Relaxed structures: ZnTlGaO4

One point defect at a time was put into ZnTlGaO4: O vacancy (next to 1 Zn); Tl-on-Ga antisite; Tl vacancy. The perfect cell has 28 atoms. Its lattice was held, and the atoms relaxed.

A neutral O vacancy (next to 1 Zn) in ZnTlGaO4 (R3m), 28-atom cell, relaxed in PBEsol (VASP):
27
Lattice="6.7696 0 0 3.3848 5.8627 0 -3.3848 -1.9542 8.6593" pbc="T T T"
Tl 1.69 2.919 0.077
Tl 3.472 0.055 0.198
Tl 6.678 0.055 0.198
O 1.69 0.919 1.245
O 3.343 3.933 1.228
O 6.807 3.933 1.228
O 5.075 1.118 1.273
Ga 3.385 3.891 3.134
Ga 6.765 3.891 3.134
O -0.006 -0.021 3.246
O 3.385 -0.021 3.246
Ga 1.69 0.909 3.181
Ga 5.075 1.007 3.159
O 1.69 2.861 3.239
O 5.075 2.971 3.287
O 5.075 0.98 5.117
O 3.344 3.862 5.142
O 6.806 3.862 5.142
O 1.69 0.901 5.172
Zn 1.69 2.858 5.428
Zn -0.056 -0.055 5.622
Zn 3.436 -0.055 5.622
Zn 5.075 2.93 5.624
O -0.068 -0.094 7.591
O 3.448 -0.094 7.591
O 5.075 2.946 7.596
Tl 1.69 1.379 8.174

A neutral Tl-on-Ga antisite in ZnTlGaO4 (R3m), 28-atom cell, relaxed in PBEsol (VASP):
{"group": "R3m", "cell": {"a": 6.77, "c": 25.978}, "sites": [["Ga", "9b", 0.1674, 0.3348, 0.5454], ["O", "3a", 0, 0, 0.1282], ["O", "3a", 0, 0, 0.2925], ["O", "3a", 0, 0, 0.7083], ["O", "3a", 0, 0, 0.8769], ["O", "9b", 0.1674, 0.3349, 0.0414], ["O", "9b", 0.1684, 0.3367, 0.6203], ["O", "9b", 0.1692, 0.3384, 0.4687], ["O", "9b", 0.183, 0.366, 0.2085], ["Tl", "3a", 0, 0, 0.2113], ["Tl", "3a", 0, 0, 0.9992], ["Tl", "9b", 0.1686, 0.3371, 0.3325], ["Zn", "3a", 0, 0, 0.784], ["Zn", "9b", 0.1709, 0.3419, 0.1165]]}

A neutral Tl vacancy in ZnTlGaO4 (R3m), 28-atom cell, spin-polarized, relaxed in PBEsol (VASP):
{"group": "R3m", "cell": {"a": 6.77, "c": 25.978}, "sites": [["Ga", "3a", 0, 0, 0.7107], ["Ga", "9b", 0.0004, 0.5002, 0.7133], ["O", "3a", 0, 0, 0.2096], ["O", "3a", 0, 0, 0.3773], ["O", "3a", 0, 0, 0.6338], ["O", "3a", 0, 0, 0.7841], ["O", "9b", 0.0035, 0.5018, 0.373], ["O", "9b", 0.0227, 0.5113, 0.7856], ["O", "9b", 0.1681, 0.3362, 0.9707], ["O", "9b", 0.1842, 0.3685, 0.5436], ["Tl", "9b", 0.1673, 0.3346, 0.8303], ["Zn", "3a", 0, 0, 0.2848], ["Zn", "9b", 0.1679, 0.3358, 0.6175]]}
